Relaxed structures: HAlO2

Films of HAlO2 with (001) faces were cut to different thicknesses. Each has the bulk's composition, and bare surfaces. Indices refer to the conventional cell of the ordered crystal (Pa-3). The in-plane lattice was held at the bulk's, and all atoms relaxed.

The (001) surface of HAlO2 (Pa-3), 4.8 Å film, relaxed in PBEsol (Quantum ESPRESSO):
16
Lattice="4.77 0 0 0 4.77 0 0 0 16.7549" pbc="T T F"
H 4.597 2.281 6.548
H 2.558 4.666 6.548
O 3.91 1.553 6.561
O 3.245 3.938 6.561
Al 4.657 0.098 7.458
Al 2.498 2.483 7.458
O 1.613 0.838 7.678
O 0.772 3.223 7.678
O 3.998 0.838 9.077
O 3.157 3.223 9.077
Al 2.272 0.098 9.296
Al 0.113 2.483 9.296
O 1.525 1.553 10.194
H 2.212 2.281 10.207
O 0.86 3.938 10.194
H 0.173 4.666 10.207

The (001) surface of HAlO2 (Pa-3), 7.1 Å film, relaxed in PBEsol (Quantum ESPRESSO):
24
Lattice="4.77 0 0 0 4.77 0 0 0 19.1374" pbc="T T F"
O 3.956 1.506 6.517
O 3.199 3.891 6.517
H 4.634 2.237 6.75
H 2.521 4.622 6.75
Al 4.701 0.011 7.315
Al 2.454 2.396 7.315
O 1.652 0.745 7.709
O 0.733 3.13 7.709
O 4.04 0.706 8.974
O 3.115 3.091 8.974
H 0 0 9.569
Al 2.385 0 9.569
Al 0 2.385 9.569
H 2.385 2.385 9.569
O 1.655 1.679 10.164
O 0.73 4.064 10.164
O 4.037 1.64 11.428
O 3.118 4.025 11.428
Al 2.316 2.374 11.823
Al 0.069 4.759 11.823
H 2.249 0.148 12.387
H 0.136 2.533 12.387
O 1.571 0.879 12.62
O 0.814 3.264 12.62

The (001) surface of HAlO2 (Pa-3), 9.5 Å film, relaxed in PBEsol (Quantum ESPRESSO):
32
Lattice="4.77 0 0 0 4.77 0 0 0 21.5199" pbc="T T F"
O 3.945 1.522 6.477
O 3.21 3.907 6.477
H 4.618 2.257 6.632
H 2.537 4.642 6.632
Al 4.684 0.048 7.336
Al 2.471 2.433 7.336
O 1.646 0.782 7.707
O 0.739 3.167 7.707
O 4.034 0.763 8.941
O 3.121 3.148 8.941
Al 2.347 0.053 9.442
Al 0.038 2.438 9.442
H 0.016 0.009 9.673
H 2.369 2.394 9.673
O 1.678 1.721 10.2
O 0.707 4.106 10.2
O 4.063 1.721 11.32
O 3.092 4.106 11.32
H 2.401 0.009 11.847
H 4.754 2.394 11.847
Al 4.732 0.053 12.078
Al 2.423 2.438 12.078
O 1.649 0.763 12.579
O 0.736 3.148 12.579
O 4.031 0.782 13.812
O 3.124 3.167 13.812
Al 2.299 0.048 14.184
Al 0.086 2.433 14.184
H 2.233 2.257 14.888
H 0.152 4.642 14.888
O 1.56 1.522 15.043
O 0.825 3.907 15.043

The (001) surface of HAlO2 (Pa-3), 11.9 Å film, relaxed in PBEsol (Quantum ESPRESSO):
40
Lattice="4.77 0 0 0 4.77 0 0 0 23.9024" pbc="T T F"
O 3.954 1.454 6.488
O 3.201 3.839 6.488
H 4.626 2.187 6.69
H 2.529 4.572 6.69
Al 2.465 2.357 7.331
Al 4.69 4.742 7.331
O 1.653 0.708 7.729
O 0.732 3.093 7.729
O 4.043 0.677 8.941
O 3.112 3.062 8.941
Al 0.021 2.364 9.497
Al 2.364 4.749 9.497
H 2.389 2.344 9.633
H 4.766 4.729 9.633
O 1.684 1.67 10.218
O 0.701 4.055 10.218
O 4.085 1.688 11.275
O 3.07 4.073 11.275
Al 0 0 11.951
H 2.385 0 11.951
H 0 2.385 11.951
Al 2.385 2.385 11.951
O 1.7 0.697 12.628
O 0.685 3.082 12.628
O 4.069 0.715 13.685
O 3.086 3.1 13.685
H 0.004 0.041 14.269
H 2.381 2.426 14.269
Al 2.406 0.021 14.405
Al 4.749 2.406 14.405
O 1.658 1.708 14.961
O 0.727 4.093 14.961
O 4.038 1.677 16.174
O 3.117 4.062 16.174
Al 0.08 0.028 16.572
Al 2.305 2.413 16.572
H 2.241 0.198 17.212
H 0.144 2.583 17.212
O 1.569 0.931 17.415
O 0.816 3.316 17.415
